Relaxed structures: BP

A uniaxial stress strained BP along [001]. Positive strain is tensile. The atoms and the rest of the lattice relaxed, so that the only stress is the imposed one.

BP (F-43m), relaxed in SCAN0 (VASP):
{"group": "F-43m", "cell": {"a": 4.506}, "sites": [["B", "4a", 0, 0, 0], ["P", "4c", 0.25, 0.25, 0.25]]}

BP (F-43m), relaxed in optB88-vdW (SIESTA):
{"group": "F-43m", "cell": {"a": 4.583}, "sites": [["B", "4a", 0, 0, 0], ["P", "4c", 0.25, 0.25, 0.25]]}

BP (F-43m), -0.8% uniaxial strain along [001], relaxed in HSE06 (our DFT code):
{"group": "I-4m2", "cell": {"a": 3.203, "c": 4.488}, "sites": [["B", "2a", 0, 0, 0], ["P", "2d", 0, 0.5, 0.75]]}

BP (F-43m), -0.8% uniaxial strain along [001], relaxed in PBEsol (our DFT code):
{"group": "I-4m2", "cell": {"a": 3.201, "c": 4.484}, "sites": [["B", "2a", 0, 0, 0], ["P", "2d", 0, 0.5, 0.75]]}

BP (F-43m), -0.8% uniaxial strain along [001], relaxed in r2SCAN (our DFT code):
{"group": "I-4m2", "cell": {"a": 3.212, "c": 4.5}, "sites": [["B", "2a", 0, 0, 0], ["P", "2d", 0, 0.5, 0.75]]}

BP (F-43m), -0.8% uniaxial strain along [001], relaxed in r2SCAN+rVV10 (VASP):
{"group": "I-4m2", "cell": {"a": 3.206, "c": 4.491}, "sites": [["B", "2a", 0, 0, 0], ["P", "2d", 0, 0.5, 0.75]]}

BP (F-43m), -0.8% uniaxial strain along [001], relaxed in SCAN0 (VASP):
{"group": "I-4m2", "cell": {"a": 3.191, "c": 4.47}, "sites": [["B", "2a", 0, 0, 0], ["P", "2d", 0, 0.5, 0.75]]}

BP (F-43m), -0.8% uniaxial strain along [001], relaxed in optB88-vdW (SIESTA):
{"group": "I-4m2", "cell": {"a": 3.246, "c": 4.547}, "sites": [["B", "2a", 0, 0, 0], ["P", "2d", 0, 0.5, 0.75]]}

BP (F-43m), -1.6% uniaxial strain along [001], relaxed in HSE06 (our DFT code):
{"group": "I-4m2", "cell": {"a": 3.208, "c": 4.451}, "sites": [["B", "2a", 0, 0, 0], ["P", "2d", 0, 0.5, 0.75]]}

BP (F-43m), -1.6% uniaxial strain along [001], relaxed in PBEsol (our DFT code):
{"group": "I-4m2", "cell": {"a": 3.206, "c": 4.448}, "sites": [["B", "2a", 0, 0, 0], ["P", "2d", 0, 0.5, 0.75]]}

BP (F-43m), -1.6% uniaxial strain along [001], relaxed in r2SCAN (our DFT code):
{"group": "I-4m2", "cell": {"a": 3.217, "c": 4.464}, "sites": [["B", "2a", 0, 0, 0], ["P", "2d", 0, 0.5, 0.75]]}

BP (F-43m), -1.6% uniaxial strain along [001], relaxed in r2SCAN+rVV10 (VASP):
{"group": "I-4m2", "cell": {"a": 3.21, "c": 4.454}, "sites": [["B", "2a", 0, 0, 0], ["P", "2d", 0, 0.5, 0.75]]}

BP (F-43m), -1.6% uniaxial strain along [001], relaxed in SCAN0 (VASP):
{"group": "I-4m2", "cell": {"a": 3.195, "c": 4.434}, "sites": [["B", "2a", 0, 0, 0], ["P", "2d", 0, 0.5, 0.75]]}

BP (F-43m), -1.6% uniaxial strain along [001], relaxed in optB88-vdW (SIESTA):
{"group": "I-4m2", "cell": {"a": 3.251, "c": 4.51}, "sites": [["B", "2a", 0, 0, 0], ["P", "2d", 0, 0.5, 0.75]]}

BP (F-43m), -2.4% uniaxial strain along [001], relaxed in HSE06 (our DFT code):
{"group": "I-4m2", "cell": {"a": 3.214, "c": 4.415}, "sites": [["B", "2a", 0, 0, 0], ["P", "2d", 0, 0.5, 0.75]]}

BP (F-43m), -2.4% uniaxial strain along [001], relaxed in AM05 (ABINIT):
{"group": "I-4m2", "cell": {"a": 3.214, "c": 4.414}, "sites": [["B", "2a", 0, 0, 0], ["P", "2d", 0, 0.5, 0.75]]}

BP (F-43m), -2.4% uniaxial strain along [001], relaxed in r2SCAN+rVV10 (VASP):
{"group": "I-4m2", "cell": {"a": 3.215, "c": 4.418}, "sites": [["B", "2a", 0, 0, 0], ["P", "2d", 0, 0.5, 0.75]]}

BP (F-43m), -2.4% uniaxial strain along [001], relaxed in SCAN0 (VASP):
{"group": "I-4m2", "cell": {"a": 3.2, "c": 4.398}, "sites": [["B", "2a", 0, 0, 0], ["P", "2d", 0, 0.5, 0.75]]}

BP (F-43m), -2.4% uniaxial strain along [001], relaxed in optB88-vdW (SIESTA):
{"group": "I-4m2", "cell": {"a": 3.256, "c": 4.473}, "sites": [["B", "2a", 0, 0, 0], ["P", "2d", 0, 0.5, 0.75]]}

BP (F-43m), -2.4% uniaxial strain along [001], other dimensions held, relaxed in HSE06 (our DFT code):
{"group": "I-4m2", "cell": {"a": 3.199, "c": 4.415}, "sites": [["B", "2a", 0, 0, 0], ["P", "2d", 0, 0.5, 0.75]]}

BP (F-43m), -2.4% uniaxial strain along [001], other dimensions held, relaxed in PBEsol (our DFT code):
{"group": "I-4m2", "cell": {"a": 3.196, "c": 4.412}, "sites": [["B", "2a", 0, 0, 0], ["P", "2d", 0, 0.5, 0.75]]}

BP (F-43m), -2.4% uniaxial strain along [001], other dimensions held, relaxed in r2SCAN (our DFT code):
{"group": "I-4m2", "cell": {"a": 3.208, "c": 4.428}, "sites": [["B", "2a", 0, 0, 0], ["P", "2d", 0, 0.5, 0.75]]}

BP (F-43m), -2.4% uniaxial strain along [001], other dimensions held, relaxed in r2SCAN+rVV10 (VASP):
{"group": "I-4m2", "cell": {"a": 3.201, "c": 4.418}, "sites": [["B", "2a", 0, 0, 0], ["P", "2d", 0, 0.5, 0.75]]}

BP (F-43m), -2.4% uniaxial strain along [001], other dimensions held, relaxed in SCAN0 (VASP):
{"group": "I-4m2", "cell": {"a": 3.186, "c": 4.398}, "sites": [["B", "2a", 0, 0, 0], ["P", "2d", 0, 0.5, 0.75]]}

BP (F-43m), -2.4% uniaxial strain along [001], other dimensions held, relaxed in optB88-vdW (SIESTA):
{"group": "I-4m2", "cell": {"a": 3.241, "c": 4.473}, "sites": [["B", "2a", 0, 0, 0], ["P", "2d", 0, 0.5, 0.75]]}
